Al3Si6N11 (P4bm)

Al3Si6N11 was built from Y3Si6N11 (P4bm) by replacing Y by Al.

Method
PBEsol: plane-wave DFT (Quantum ESPRESSO), gave the structure
HSE06@PBE: hybrid DFT (GPAW), at the PBEsol geometry
PET-OMAD-S: machine-learned potential, relaxed for itself
mBJ: DFT with a model potential (VASP), at the PBEsol geometry

Computing times, on virtual CPUs of a shared server
Method | k-points | One run
PBEsol (Quantum ESPRESSO) | 2×2×5 | 3.3 min on 8 CPUs
mBJ (VASP) | 2×2×5 | not given
HSE06@PBE (GPAW) | 1×1×3 | not given
PET-OMAD-S | n/a | under 1 s on 1 CPU
One run is the wall time to compute the 40-atom cell from scratch, at fixed geometry with those k-points, plus any analysis of its bands, orbitals and charges, which differs between methods.

A machine-learned potential finds that this structure, once disturbed, distorts and gains at least 202 meV per atom. The HSE06@PBE k-mesh misses a band edge, which was reached by a step of 0.20 eV along the PBEsol bands.

Structure
The crystal is tetragonal, P4bm (No. 100), with a = 9.549 Å, c = 4.766 Å. Its sites are N 8d (0.080, 0.185, 0.684), 8d (0.205, 0.099, 0.171), 4c (0.351, 0.149, 0.697), 2b (0, 1/2, 0.133); Si 8d (0.206, 0.080, 0.530), 4c (0.382, 0.118, 0.054); Al 4c (0.210, 0.290, 0.918), 2a (0, 0, 0.961).

Properties
Property | Method and value
Band gap (eV) | PBEsol gives 1.21, HSE06@PBE gives 2.44, mBJ gives 2.52
Formation energy (eV/atom) | PBEsol gives −0.875, PET-OMAD-S gives −0.882
Volume per atom (Å³) | PBEsol gives 10.87, PET-OMAD-S gives 10.87
Harmonic-mean hole mass (m_e) | PBEsol gives 1.24

In PBEsol the gap is nearly direct; the valence edge is mainly N p; the conduction edge is mainly Al s and N s. The tight-binding model GFN1-xTB has no result, as it relaxes the crystal to another structure.

Stability
At 0 K, PET-OMAD-S finds it unstable, with imaginary vibration at the zone centre (down to 221i cm⁻¹).